Computed properties of Ca2LaNbO6 (R3)

The starting structure is a calculated one from the Alexandria database (agm004952796).

Our DFT code relaxed the cell in r2SCAN, with our DFT code's soft PAW datasets, plane waves to 500 eV, Gaussian smearing of 0.02 eV. That geometry also served for the hybrid HSE06 (our DFT code). A copy was also relaxed with PBEsol (our DFT code).

Computing times, on virtual CPUs of a shared AMD EPYC server
Method | k-points | One run
r2SCAN (our DFT code) | 5×5×5 | 37 s on 1 CPU
PBEsol (our DFT code) | 5×5×5 | 32 s on 1 CPU
r2SCAN+rVV10 (our DFT code) | 5×5×5 | 22 s on 1 CPU
r2SCANh (VASP) | 3×3×3 | not given
HSE06 (our DFT code) | 3×3×3 | 40 s on 1 CPU
HSE06+BSE (VASP) | 5×5×5 | not given
One run is the wall time to compute the 10-atom cell from scratch, at fixed geometry with those k-points, plus any analysis of its bands, orbitals and charges, which differs between methods. The time of a method with +BSE in its name includes its semilocal bands and screening, but not the run whose gap it borrows.

The crystal is trigonal (R3). Its primitive cell in extended XYZ format, in Å:
10
Lattice="0 -3.3318 -4.9884 -2.8855 1.6659 -4.9884 2.8855 1.6659 -4.9884" pbc="T T T"
O 1.039 -1.963 -8.399
O 1.18 1.881 -8.399
O -2.219 0.081 -8.399
O 1.555 -0.023 -5.721
O -0.758 1.358 -5.721
O -0.797 -1.336 -5.721
Ca 0 0 -14.959
Ca 0 0 -7.542
Nb 0 0 -4.333
La 0 0 -11.606

Ca has 6 O at 2.27 to 2.44 Å; La has 6 O at 2.30 to 2.58 Å; Nb has 6 O at 1.95 to 2.08 Å.

Property | Method and value
Band gap (eV) | r2SCAN gives 4.24, HSE06 gives 5.33, PBEsol gives 3.78
Formation energy (eV/atom) | r2SCAN gives −3.309, PBEsol gives −3.115
Volume per atom (Å³) | r2SCAN gives 14.39, PBEsol gives 14.13
Mean static permittivity | r2SCAN gives 21.1, PBEsol gives 21.8
Bulk modulus (GPa) | PBEsol gives 122
Harmonic-mean hole mass (m_e) | r2SCAN gives 3.07, PBEsol gives 2.89

In r2SCAN the gap is indirect; the valence edge is mainly O p; the conduction edge is mainly Nb d.

At 0 K, r2SCAN finds no imaginary vibration at the zone centre.